Triclinic YLuAl6O12 from first principles

This crystal was derived from InAl3O6 (Cm; itself made from Al2O3 by substitution) by replacing 50% of the In by Y in an ordered pattern, then replacing In by Lu.

We optimised the atoms and lattice with plane-wave PBE. We then ran the hybrid HSE03 on the result. For comparison we relaxed it with the machine-learned potential SevenNet-l3i5.

Computing times, on virtual CPUs of a shared Intel Xeon (Granite Rapids) server
Method | k-points | One run
PBE | 4×4×4 | 3.7 min on 1 CPU
r2SCAN | 4×4×4 | 1.7 min on 1 CPU
HSE03 | 2×2×2 | 3.3 min on 1 CPU
SevenNet-l3i5 | n/a | 1.3 s on 1 CPU
One run is the wall time to compute the 20-atom cell from scratch, at fixed geometry with those k-points, plus any analysis of its bands, orbitals and charges, which differs between methods.

Triclinic, P1 (No. 1), with a = 6.248 Å, b = 6.415 Å, c = 6.683 Å, α = 73.0°, β = 62.1°, γ = 75.9°
O (0.035, 0.682, 0.082), (0.541, 0.682, 0.082), (0.982, 0.297, 0.885), (0.485, 0.295, 0.886), (0.117, 0.062, 0.234), (0.618, 0.054, 0.238), (0.890, 0.978, 0.731), (0.387, 0.979, 0.737), (0.196, 0.325, 0.448), (0.694, 0.327, 0.446), (0.785, 0.632, 0.608), (0.291, 0.632, 0.609)
Al (0.646, 0.827, 0.794), (0.146, 0.828, 0.794), (0.354, 0.201, 0.194), (0.852, 0.202, 0.193), (0.829, 0.300, 0.691), (0.329, 0.300, 0.692)
Y (0.161, 0.700, 0.328)
Lu (0.663, 0.696, 0.326)

Y has 6 O at 2.17 to 2.29 Å; Lu has 6 O at 2.13 to 2.26 Å.

Method | Band gap (eV) | Formation energy (eV/atom) | Volume per atom (Å³) | Harmonic-mean electron mass (m_e)
PBE | 3.89 | −3.018 | 11.23 | 0.381
HSE03 | 5.36 | n/a | n/a | n/a
SevenNet-l3i5 | n/a | −3.065 | 11.22 | n/a

In PBE the gap is indirect; the valence edge is mainly O p; the conduction edge is mainly Al s and O s.